Relaxed structures: Mg2PBr

Shear strain was applied to Mg2PBr between [1-100] and [11-20]. The strain is the decrease of the right angle between them, in hundredths of a radian. Only the atoms relaxed in the strained cells.

Mg2PBr (P-6m2), +1.5% shear strain between [1-100] and [11-20], relaxed in PBEsol (VASP):
{"group": "Pm", "cell": {"a": 4.554, "b": 5.329, "c": 4.584, "beta": 119.35}, "sites": [["Br", "1b", 0.6666, 0.5, 0.3388], ["Mg", "1a", 0.6666, 0, 0.3315], ["Mg", "1b", 0, 0.5, 0.0004], ["P", "1a", 0.0001, 0, 0.996]]}

Mg2PBr (P-6m2), +3% shear strain between [1-100] and [11-20], relaxed in PBEsol (VASP):
{"group": "Pm", "cell": {"a": 4.525, "b": 5.329, "c": 4.585, "beta": 118.71}, "sites": [["Br", "1b", 0.6662, 0.5, 0.3436], ["Mg", "1a", 0.6668, 0, 0.3301], ["Mg", "1b", 0.9999, 0.5, 0.0005], ["P", "1a", 0.0004, 0, 0.9925]]}

Mg2PBr (P-6m2), +4.5% shear strain between [1-100] and [11-20], relaxed in PBEsol (VASP):
{"group": "Pm", "cell": {"a": 4.495, "b": 5.329, "c": 4.585, "beta": 118.05}, "sites": [["Br", "1b", 0.6653, 0.5, 0.3486], ["Mg", "1a", 0.6671, 0, 0.3285], ["Mg", "1b", 0.9998, 0.5, 0.0008], ["P", "1a", 0.0012, 0, 0.9888]]}
